Computed properties of Pb4Sn4Se2TeS5 (Immm)

Pb4Sn4Se2TeS5 was built from Pb2Sn2SeTe3 (Cmmm; itself made from PbSnTe2 by substitution) by replacing 83.3% of the Te by S in an ordered pattern.

Method
The geometry is from r2SCAN (500 eV cutoff) under symmetry constraints. Values from PBEsol follow a separate relaxation.

Computing times, on virtual CPUs of a shared AMD EPYC server
Method | k-points | One run
r2SCAN | 4×4×4 | 87 s on 1 CPU
PBEsol | 4×4×4 | 52 s on 1 CPU
HSE06 | 2×2×2 | 46 s on 2 CPUs
CAM-B3LYP | 2×2×2 | 64 s on 2 CPUs
One run is the wall time to compute the 16-atom cell from scratch, at fixed geometry with those k-points, plus any analysis of its bands, orbitals and charges, which differs between methods. Semilocal runs correct the energies, forces and stresses of HSE06 and CAM-B3LYP for a coarse k-mesh, and a single run's time leaves them out.

A machine-learned potential finds that this structure, once disturbed, distorts and gains at least 17 meV per atom. The formation energy's elemental references include the S8 molecule.

Properties
Property | Method and value
Formation energy (eV/atom) | r2SCAN gives −0.498, PBEsol gives −0.458
Volume per atom (Å³) | r2SCAN gives 27.34, PBEsol gives 26.34
Bulk modulus (GPa) | PBEsol gives 57
Shear modulus (GPa) | PBEsol gives 31

It has no band gap in r2SCAN. CAM-B3LYP typically makes a semiconductor's gap 2.5 eV too wide. The hybrid CAM-B3LYP in a DFT program disagrees on the band gap, giving 2.24 eV.

Stability
The polar vibrations of monochalcogenides of Ge, Sn or Pb are sensitive to the pseudopotential, the basis and, with a narrow gap or none, the k-mesh. Under one functional, two programs can differ on them by tens of cm⁻¹, and even on whether the cell is stable, so a difference between methods needn't come from the functional. At 0 K, PBEsol finds it unstable, with imaginary vibration at the zone centre (down to 102i cm⁻¹).

Structure
The crystal is orthorhombic (Immm). Its primitive cell in POSCAR format:
Pb4Sn4Se2TeS5
1.0
4.2545 -6.0449 4.2515
4.2545 6.0449 4.2515
-4.2545 6.0449 4.2515
Se Sn S Te Pb
2 4 5 1 4
Direct
0 0 0
0.5 0 0.5
0.2582 0.7518 0.5064
0.7418 0.7518 0.9899
0.2582 0.2482 0.0101
0.7418 0.2482 0.4936
0.5 0 0
0 0 0.5
0.5 0.5 0
0 0.5 0
0.5 0.5 0.5
0 0.5 0.5
0.2555 0.2445 0.5
0.7467 0.2533 0
0.7445 0.7555 0.5
0.2533 0.7467 0